Relaxed structures: V3Cr4

Films of V3Cr4 with (11-20) faces were cut to different thicknesses. Each has the bulk's composition, and bare surfaces. Indices refer to the conventional cell of the ordered crystal (R3m). On the cubic axes of the simpler crystal in which V and Cr aren't told apart, (11-20) is of the type {110}. The in-plane lattice was held at the bulk's, and all atoms relaxed.

The (11-20) surface of V3Cr4 (R3m), 4.0 Å film, relaxed in r2SCAN:
14
Lattice="6.3206 0.0062 0 -2.6253 6.5396 0 0 0 15.024" pbc="T T F"
V 2.605 2.309 6.413
V 4.339 0.428 6.469
V 4.965 3.346 6.538
Cr 0.323 1.366 6.62
Cr 1.084 4.233 6.675
Cr 3.247 5.144 6.723
Cr -0.648 6.016 6.737
Cr 2.397 0.964 8.349
Cr 4.559 1.874 8.301
Cr 0.664 2.746 8.287
Cr -0.99 4.636 8.404
V 6.278 0.076 8.486
V 3.026 3.697 8.555
V 1.292 5.579 8.611

The (11-20) surface of V3Cr4 (R3m), 4.0 Å film, relaxed in PBEsol:
14
Lattice="6.2734 0.0004 0 -2.6115 6.5055 0 0 0 15.024" pbc="T T F"
V 2.589 2.303 6.436
V 4.303 0.414 6.493
V 4.927 3.313 6.537
Cr 0.32 1.358 6.617
Cr 1.057 4.209 6.674
Cr 3.234 5.112 6.717
Cr -0.654 5.99 6.726
Cr 4.539 1.859 8.307
Cr 0.652 2.737 8.298
Cr 2.363 0.956 8.35
Cr -0.986 4.61 8.407
V 6.232 0.06 8.487
V 2.997 3.667 8.531
V 1.283 5.556 8.588

The (11-20) surface of V3Cr4 (R3m), 6.1 Å film, relaxed in r2SCAN:
21
Lattice="6.3206 0.0062 0 -2.6253 6.5396 0 0 0 17.0479" pbc="T T F"
V 4.332 0.467 6.475
V 2.558 2.314 6.453
V -1.288 3.267 6.5
Cr 0.328 1.39 6.574
Cr 1.035 4.234 6.577
Cr 3.329 5.12 6.56
Cr -0.701 6.056 6.622
V 6.285 0.016 8.524
Cr 2.32 0.93 8.524
Cr 4.622 1.866 8.524
Cr 0.648 2.781 8.524
V 3.027 3.725 8.524
Cr -0.982 4.658 8.524
V 1.308 5.57 8.524
Cr -0.701 6.056 10.425
Cr 0.328 1.39 10.474
V -1.288 3.267 10.548
Cr 1.035 4.234 10.47
Cr 3.329 5.12 10.488
V 4.332 0.467 10.573
V 2.558 2.314 10.595

The (11-20) surface of V3Cr4 (R3m), 6.1 Å film, relaxed in PBEsol:
21
Lattice="6.2734 0.0004 0 -2.6115 6.5055 0 0 0 17.0479" pbc="T T F"
V 4.284 0.458 6.491
V 2.548 2.303 6.474
V -1.278 3.252 6.511
Cr 0.314 1.38 6.586
Cr 1.026 4.207 6.587
Cr 3.305 5.087 6.574
Cr -0.698 6.021 6.627
V 6.24 0.011 8.524
Cr 2.301 0.924 8.524
Cr 4.585 1.852 8.524
Cr 0.638 2.766 8.524
V 2.997 3.698 8.524
Cr -0.978 4.631 8.524
V 1.298 5.545 8.524
Cr -0.698 6.021 10.421
Cr 0.314 1.38 10.462
V -1.278 3.252 10.537
Cr 1.026 4.207 10.461
Cr 3.305 5.087 10.473
V 4.284 0.458 10.557
V 2.548 2.303 10.574

The (11-20) surface of V3Cr4 (R3m), 8.1 Å film, relaxed in r2SCAN:
28
Lattice="6.3206 0.0062 0 -2.6253 6.5396 0 0 0 19.0719" pbc="T T F"
V 4.351 0.469 6.495
V 2.556 2.298 6.468
V -1.296 3.284 6.509
Cr 0.34 1.394 6.571
Cr 1.025 4.225 6.594
Cr 3.319 5.129 6.582
Cr -0.699 6.051 6.637
V 6.302 0.007 8.531
Cr 2.318 0.926 8.498
Cr 4.634 1.864 8.477
Cr 0.641 2.784 8.498
V 3.017 3.735 8.503
Cr -0.983 4.666 8.52
V 1.298 5.575 8.525
V 2.611 2.305 10.547
V 4.989 3.277 10.541
V 4.329 0.465 10.569
Cr 0.33 1.397 10.552
Cr 1.005 4.195 10.574
Cr 3.321 5.134 10.595
Cr -0.672 6.054 10.574
Cr 0.614 2.781 12.434
Cr 2.337 0.955 12.478
Cr 4.631 1.859 12.49
Cr -0.973 4.664 12.501
V 0.017 0.014 12.563
V 3.038 3.738 12.577
V 1.244 5.568 12.604

The (11-20) surface of V3Cr4 (R3m), 8.1 Å film, relaxed in PBEsol:
28
Lattice="6.2734 0.0004 0 -2.6115 6.5055 0 0 0 19.0719" pbc="T T F"
V 4.307 0.456 6.515
V 2.547 2.291 6.493
V -1.29 3.266 6.525
Cr 0.333 1.385 6.591
Cr 1.007 4.195 6.613
Cr 3.296 5.098 6.604
Cr -0.696 6.021 6.644
V 6.256 0.002 8.536
Cr 2.298 0.917 8.502
Cr 4.599 1.851 8.482
Cr 0.634 2.769 8.503
V 2.985 3.708 8.51
Cr -0.982 4.639 8.525
V 1.288 5.547 8.531
Cr 0.324 1.386 10.547
V 2.594 2.294 10.541
V 4.95 3.255 10.536
V 4.291 0.455 10.562
Cr 0.992 4.17 10.57
Cr 3.293 5.104 10.59
Cr -0.672 6.022 10.569
Cr 0.61 2.768 12.428
V 0.016 0.013 12.547
Cr 2.312 0.942 12.459
Cr 4.602 1.846 12.468
Cr -0.973 4.637 12.481
V 3.001 3.709 12.556
V 1.241 5.543 12.579

The (11-20) surface of V3Cr4 (R3m), 10.1 Å film, relaxed in r2SCAN:
35
Lattice="6.3206 0.0062 0 -2.6253 6.5396 0 0 0 21.0959" pbc="T T F"
V 4.346 0.469 6.483
V 2.553 2.311 6.455
V -1.288 3.275 6.506
Cr 0.339 1.392 6.561
Cr 1.031 4.229 6.578
Cr 3.321 5.126 6.564
Cr -0.705 6.055 6.629
V 6.295 0.012 8.525
Cr 2.313 0.928 8.499
Cr 4.63 1.864 8.48
Cr 0.645 2.782 8.508
V 3.025 3.734 8.498
Cr -0.978 4.666 8.51
V 1.296 5.572 8.511
V 4.321 0.478 10.548
Cr 0.331 1.399 10.548
V 2.593 2.306 10.548
V 5.012 3.263 10.548
Cr 1.005 4.2 10.548
Cr 3.332 5.123 10.548
Cr -0.686 6.052 10.548
V 6.295 0.012 12.571
Cr 2.313 0.928 12.596
Cr 4.63 1.864 12.615
Cr 0.645 2.782 12.588
V 3.025 3.734 12.598
Cr -0.978 4.666 12.586
V 1.296 5.572 12.585
Cr 0.339 1.392 14.535
Cr 1.031 4.229 14.518
Cr 3.321 5.126 14.532
Cr -0.705 6.055 14.466
V 4.346 0.469 14.613
V 2.553 2.311 14.641
V -1.288 3.275 14.59

The (11-20) surface of V3Cr4 (R3m), 10.1 Å film, relaxed in PBEsol:
35
Lattice="6.2734 0.0004 0 -2.6115 6.5055 0 0 0 21.0959" pbc="T T F"
V 4.3 0.457 6.506
V 2.546 2.3 6.483
V -1.283 3.257 6.522
Cr 0.331 1.382 6.587
Cr 1.011 4.201 6.601
Cr 3.3 5.094 6.589
Cr -0.7 6.023 6.637
V 6.251 0.007 8.535
Cr 2.293 0.92 8.511
Cr 4.594 1.852 8.493
Cr 0.637 2.768 8.517
V 2.994 3.708 8.511
Cr -0.976 4.639 8.52
V 1.287 5.545 8.522
V 4.281 0.467 10.548
Cr 0.324 1.39 10.548
V 2.579 2.296 10.548
V -1.301 3.243 10.548
Cr 0.991 4.175 10.548
Cr 3.306 5.094 10.548
Cr -0.683 6.021 10.548
V 6.251 0.007 12.561
Cr 2.293 0.92 12.585
Cr 4.594 1.852 12.603
Cr 0.637 2.768 12.579
V 2.994 3.708 12.585
Cr -0.976 4.639 12.576
V 1.287 5.545 12.574
Cr 0.331 1.382 14.509
Cr 1.011 4.201 14.495
Cr 3.3 5.094 14.507
Cr -0.7 6.023 14.459
V 4.3 0.457 14.59
V 2.546 2.3 14.613
V -1.283 3.257 14.574
